Relaxed structures: ZrSnSe4

In ZrSnSe4, one Zr atom in 6 was replaced by La, Hf or Bi. All runs used one cell of 36 atoms, in which the atoms and the lattice relaxed.

ZrSnSe4 (Cmc21), relaxed in r2SCAN+rVV10:
{"group": "Cmc2_1", "cell": {"a": 3.811, "b": 15.373, "c": 10.88}, "sites": [["Se", "4a", 0, 0.106, 0.2436], ["Se", "4a", 0, 0.2302, 0.9333], ["Se", "4a", 0, 0.4049, 0.1702], ["Se", "4a", 0, 0.4818, 0.9829], ["Sn", "4a", 0, 0.2816, 0.7005], ["Zr", "4a", 0, 0.1479, 0.4999]]}

La substituting for Zr in ZrSnSe4 (Cmc21), 1 in 6, relaxed in r2SCAN+D3(BJ):
36
Lattice="-5.8252 -7.6779 -0.0327 5.8252 -7.6779 -0.0327 0 0.0478 10.9025" pbc="T T T"
Se -3.883 -6.101 1.839
Se -0.233 -6.213 1.904
Se 4.116 -6.213 1.904
Sn -0.012 -10.915 2.113
Sn -1.929 -3.237 2.146
Sn 1.942 -3.277 2.217
Se 1.942 -9.231 2.632
Se -1.957 -9.246 2.676
Se 0.016 -1.568 2.709
Se 0.002 -11.776 4.637
Se -1.944 -4.099 4.67
Se 1.942 -4.105 4.731
Se -0.004 -7.968 5.232
Se 3.887 -7.968 5.232
Se -3.883 -7.967 5.277
Zr -1.942 -9.937 5.402
Zr 1.942 -9.928 5.385
Zr 0 -2.26 5.435
Se -3.883 -9.171 7.29
Se -0.004 -9.159 7.258
Se 3.887 -9.159 7.258
Sn -1.93 -12.041 7.574
Sn 1.942 -12.016 7.571
Sn -0.012 -4.363 7.607
Se 1.942 -6.1 7.852
Se 0.021 -13.726 8.061
Se -1.963 -6.049 8.094
Se -1.802 -11.093 10.029
Se 1.942 -11.126 10.07
Se -0.14 -3.415 10.062
Se -3.883 -7.274 10.741
Zr 0.039 -12.983 10.829
Se -0.295 -7.454 10.828
Se 4.179 -7.454 10.828
La 1.942 -5.494 10.807
Zr -1.981 -5.306 10.862

La substituting for Zr in ZrSnSe4 (Cmc21), 1 in 6, relaxed in rVV10:
36
Lattice="-5.9109 -7.6555 -0.051 5.9109 -7.6555 -0.051 0 0.0728 11.113" pbc="T T T"
Se -0.228 -6.185 1.93
Se 4.169 -6.185 1.93
Se -3.941 -6.088 1.869
Sn -0.011 -10.842 2.111
Sn 1.97 -3.262 2.244
Sn -1.96 -3.187 2.162
Se -1.999 -9.155 2.73
Se 1.97 -9.117 2.682
Se 0.028 -1.5 2.781
Se 0.007 -11.746 4.701
Se -1.977 -4.09 4.752
Se 1.97 -4.107 4.823
Se -3.941 -7.88 5.349
Se -0.008 -7.879 5.294
Se 3.949 -7.879 5.294
Zr 1.97 -9.865 5.447
Zr -1.97 -9.884 5.469
Zr 0 -2.228 5.52
Se -3.941 -9.125 7.401
Se -0.007 -9.105 7.365
Se 3.948 -9.105 7.365
Sn -1.955 -12.021 7.682
Sn 1.97 -11.996 7.676
Sn -0.015 -4.365 7.733
Se 1.97 -6.144 8.027
Se 0.023 -13.746 8.227
Se -1.993 -6.09 8.278
Se 1.97 -11.056 10.237
Se -1.815 -11.012 10.192
Se -0.155 -3.356 10.243
Se -3.941 -7.283 10.947
Zr 0.043 -12.935 11.001
Se -0.291 -7.453 11.031
Se 4.231 -7.453 11.031
La 1.97 -5.452 10.987
Zr -2.013 -5.28 11.052

Hf substituting for Zr in ZrSnSe4 (Cmc21), 1 in 6, relaxed in r2SCAN+D3(BJ):
36
Lattice="-5.7103 -7.6706 -0.0015 5.7103 -7.6706 -0.0015 0 0.0022 10.8716" pbc="T T T"
Zr -0.003 -13.083 0
Zr -1.901 -5.412 0.002
Se -3.807 -6.224 1.849
Se 0.02 -6.212 1.845
Se 3.787 -6.212 1.845
Sn 0 -11.029 2.18
Sn -1.903 -3.358 2.182
Sn 1.903 -3.354 2.173
Se -1.9 -9.299 2.644
Se 1.903 -9.302 2.646
Se -0.003 -1.628 2.646
Se 0 -11.809 4.713
Se -1.904 -4.139 4.715
Se 1.903 -4.137 4.71
Se -3.807 -7.941 5.242
Se 0 -7.94 5.245
Se 3.807 -7.94 5.245
Zr -1.903 -9.933 5.429
Zr 1.903 -9.933 5.432
Zr 0 -2.262 5.431
Se -3.807 -9.12 7.279
Se 0 -9.12 7.281
Se 3.807 -9.12 7.281
Sn -1.902 -11.983 7.612
Sn 1.903 -11.983 7.617
Sn -0.002 -4.312 7.614
Se 0 -13.711 8.084
Se -1.903 -6.04 8.085
Se 1.903 -6.032 8.104
Se -1.918 -11.215 10.151
Se 1.903 -11.204 10.151
Se 0.015 -3.544 10.152
Se -3.807 -7.4 10.683
Se 0.021 -7.387 10.677
Se 3.786 -7.387 10.677
Hf 1.903 -5.396 10.864

Hf substituting for Zr in ZrSnSe4 (Cmc21), 1 in 6, relaxed in rVV10:
36
Lattice="-5.7922 -7.675 -0.0013 5.7922 -7.675 -0.0013 0 0.0019 11.083" pbc="T T T"
Se -3.861 -6.256 1.878
Se 0.019 -6.243 1.874
Se 3.843 -6.243 1.874
Sn 0 -11.03 2.221
Sn -1.931 -3.355 2.222
Sn 1.931 -3.351 2.215
Se -1.927 -9.253 2.718
Se 1.931 -9.257 2.719
Se -0.004 -1.578 2.719
Se 0 -11.824 4.824
Se -1.931 -4.149 4.826
Se 1.931 -4.147 4.822
Se -3.861 -7.892 5.327
Se 0.001 -7.891 5.33
Se 3.861 -7.891 5.33
Zr -1.93 -9.914 5.523
Zr 1.931 -9.915 5.526
Zr -0.001 -2.239 5.524
Se -3.861 -9.097 7.413
Se 0.001 -9.097 7.415
Se 3.861 -9.097 7.415
Sn -1.928 -11.994 7.758
Sn 1.931 -11.995 7.764
Sn -0.003 -4.319 7.76
Se 0 -13.769 8.262
Se -1.931 -6.094 8.264
Se 1.931 -6.086 8.28
Se -1.945 -11.213 10.367
Se 1.931 -11.203 10.367
Se 0.014 -3.538 10.368
Se -3.861 -7.457 10.872
Se 0.017 -7.447 10.868
Se 3.845 -7.447 10.868
Zr -0.002 -13.113 11.071
Zr -1.929 -5.438 11.073
Hf 1.931 -5.425 11.059

Bi substituting for Zr in ZrSnSe4 (Cmc21), 1 in 6, relaxed in r2SCAN+D3(BJ):
36
Lattice="-5.82 -7.6122 -0.0229 5.82 -7.6122 -0.0229 0 0.0335 10.9172" pbc="T T T"
Zr 0.04 -12.915 -0.021
Se -0.187 -7.382 0.015
Se 4.067 -7.382 0.015
Zr -1.98 -5.303 0.002
Se -3.88 -6.042 1.861
Se -0.333 -6.145 2.016
Se 4.213 -6.145 2.016
Sn 0.011 -10.828 2.138
Sn 1.94 -3.399 2.201
Sn -1.951 -3.216 2.161
Se -1.98 -9.217 2.652
Se 1.94 -9.124 2.665
Se 0.04 -1.605 2.675
Se 0.009 -11.7 4.651
Se -1.949 -4.088 4.674
Se 1.94 -4.126 4.736
Se -0.011 -7.885 5.234
Se 3.891 -7.885 5.234
Se -3.88 -7.886 5.255
Zr -1.944 -9.863 5.392
Zr 1.94 -9.848 5.409
Zr 0.004 -2.251 5.415
Se -3.88 -9.089 7.271
Se -0.007 -9.076 7.263
Se 3.887 -9.076 7.263
Sn -1.887 -11.913 7.569
Sn 1.94 -11.921 7.61
Sn -0.053 -4.301 7.592
Se 1.94 -6.036 7.855
Se 0.01 -13.628 8.118
Se -1.95 -6.016 8.141
Se -1.862 -11.035 10.073
Se 1.94 -11.024 10.106
Se -0.078 -3.423 10.096
Bi 1.94 -5.433 10.613
Se -3.88 -7.257 10.795

Bi substituting for Zr in ZrSnSe4 (Cmc21), 1 in 6, relaxed in rVV10:
36
Lattice="-5.9123 -7.6054 -0.0334 5.9123 -7.6054 -0.0334 0 0.0479 11.128" pbc="T T T"
Zr 0.045 -12.911 -0.044
Se -0.21 -7.435 0.031
Se 4.152 -7.435 0.031
Zr -2.016 -5.306 -0.01
Se -3.942 -6.037 1.895
Sn 0.01 -10.769 2.147
Se -0.349 -6.135 2.061
Se 4.29 -6.135 2.061
Sn 1.971 -3.426 2.223
Sn -1.981 -3.164 2.18
Se -2.032 -9.156 2.715
Se 1.971 -9.029 2.728
Se 0.061 -1.551 2.749
Se 0.011 -11.691 4.724
Se -1.982 -4.086 4.758
Se 1.971 -4.129 4.844
Se -3.942 -7.821 5.338
Se -0.015 -7.82 5.304
Se 3.957 -7.82 5.304
Zr -1.977 -9.829 5.466
Zr 1.971 -9.81 5.48
Zr 0.006 -2.224 5.5
Se -3.942 -9.061 7.395
Se -0.007 -9.046 7.38
Se 3.949 -9.046 7.38
Sn -1.904 -11.909 7.691
Sn 1.971 -11.931 7.729
Sn -0.067 -4.304 7.724
Se 1.971 -6.086 7.989
Se 0.01 -13.675 8.3
Se -1.981 -6.069 8.333
Se -1.877 -10.996 10.259
Se 1.971 -10.984 10.288
Se -0.094 -3.391 10.292
Bi 1.971 -5.478 10.762
Se -3.942 -7.278 11.001

Bi substituting for Zr in ZrSnSe4 (Cmc21), 1 in 6, relaxed in r2SCAN+rVV10:
36
Lattice="-5.8215 -7.6178 -0.0234 5.8215 -7.6178 -0.0234 0 0.0344 10.9234" pbc="T T T"
Zr 0.04 -12.922 -0.022
Se -0.188 -7.387 0.016
Se 4.069 -7.387 0.016
Zr -1.98 -5.304 0.002
Se -3.881 -6.041 1.864
Se -0.333 -6.146 2.018
Se 4.214 -6.146 2.018
Sn 0.01 -10.831 2.136
Sn 1.941 -3.396 2.197
Sn -1.951 -3.213 2.159
Se -1.98 -9.218 2.655
Se 1.941 -9.126 2.667
Se 0.039 -1.6 2.678
Se 0.008 -11.709 4.65
Se -1.949 -4.091 4.673
Se 1.941 -4.129 4.735
Se -0.011 -7.892 5.238
Se 3.892 -7.892 5.238
Se -3.881 -7.893 5.26
Zr -1.945 -9.871 5.394
Zr 1.941 -9.857 5.411
Zr 0.004 -2.253 5.417
Se -3.881 -9.1 7.276
Se -0.007 -9.088 7.269
Se 3.888 -9.088 7.269
Sn -1.888 -11.925 7.57
Sn 1.941 -11.933 7.612
Sn -0.052 -4.308 7.593
Se 1.941 -6.045 7.861
Se 0.01 -13.642 8.124
Se -1.95 -6.024 8.147
Se -1.863 -11.042 10.075
Se 1.941 -11.031 10.109
Se -0.078 -3.424 10.099
Bi 1.941 -5.436 10.618
Se -3.881 -7.259 10.802
